Relaxed structures: MoCu3

The crystal structure of MoCu3 was changed from Pmmn to Pmmm, P63/mmc or Pm-3n. The composition was held, and the atoms and the lattice relaxed within each structure's symmetry.

MoCu3 (Pmmn), relaxed in r2SCAN (VASP):
{"group": "Pmmn", "origin": 2, "cell": {"a": 4.206, "b": 5.435, "c": 4.413}, "sites": [["Cu", "2b", 0.25, 0.75, 0.1895], ["Cu", "4e", 0.25, 0.5005, 0.6672], ["Mo", "2a", 0.25, 0.25, 0.1603]]}

MoCu3 (Pmmn), relaxed in PBEsol (GPAW):
{"group": "Pmmn", "origin": 2, "cell": {"a": 4.194, "b": 5.41, "c": 4.405}, "sites": [["Cu", "2b", 0.25, 0.75, 0.1876], ["Cu", "4e", 0.25, 0.5006, 0.6683], ["Mo", "2a", 0.25, 0.25, 0.1625]]}

MoCu3 (Pmmm), relaxed in r2SCAN (VASP):
{"group": "Pmmm", "cell": {"a": 2.5, "b": 3.701, "c": 5.473}, "sites": [["Cu", "1c", 0, 0, 0.5], ["Cu", "2t", 0.5, 0.5, 0.2647], ["Mo", "1a", 0, 0, 0]]}

MoCu3 (Pmmm), relaxed in PBEsol (GPAW):
{"group": "Pmmm", "cell": {"a": 2.502, "b": 3.699, "c": 5.415}, "sites": [["Cu", "1c", 0, 0, 0.5], ["Cu", "2t", 0.5, 0.5, 0.2628], ["Mo", "1a", 0, 0, 0]]}

MoCu3 (P63/mmc), unstable to distortion according to a learned potential, relaxed in r2SCAN (VASP):
{"group": "P6_3/mmc", "cell": {"a": 5.323, "c": 4.128}, "sites": [["Cu", "6h", 0.1627, 0.3253, 0.75], ["Mo", "2c", "1/3", "2/3", 0.25]]}

MoCu3 (P63/mmc), unstable to distortion according to a learned potential, relaxed in PBEsol (GPAW):
{"group": "P6_3/mmc", "cell": {"a": 5.304, "c": 4.119}, "sites": [["Cu", "6h", 0.1632, 0.3265, 0.75], ["Mo", "2c", "1/3", "2/3", 0.25]]}

MoCu3 (Pm-3n), spin-polarized, unstable to distortion according to a learned potential, relaxed in r2SCAN (VASP):
{"group": "Pm-3n", "cell": {"a": 4.748}, "sites": [["Cu", "6c", 0, 0.5, 0.25], ["Mo", "2a", 0, 0, 0]]}

MoCu3 (Pm-3n), spin-polarized, unstable to distortion according to a learned potential, relaxed in PBEsol (GPAW):
{"group": "Pm-3n", "cell": {"a": 4.719}, "sites": [["Cu", "6c", 0, 0.5, 0.25], ["Mo", "2a", 0, 0, 0]]}
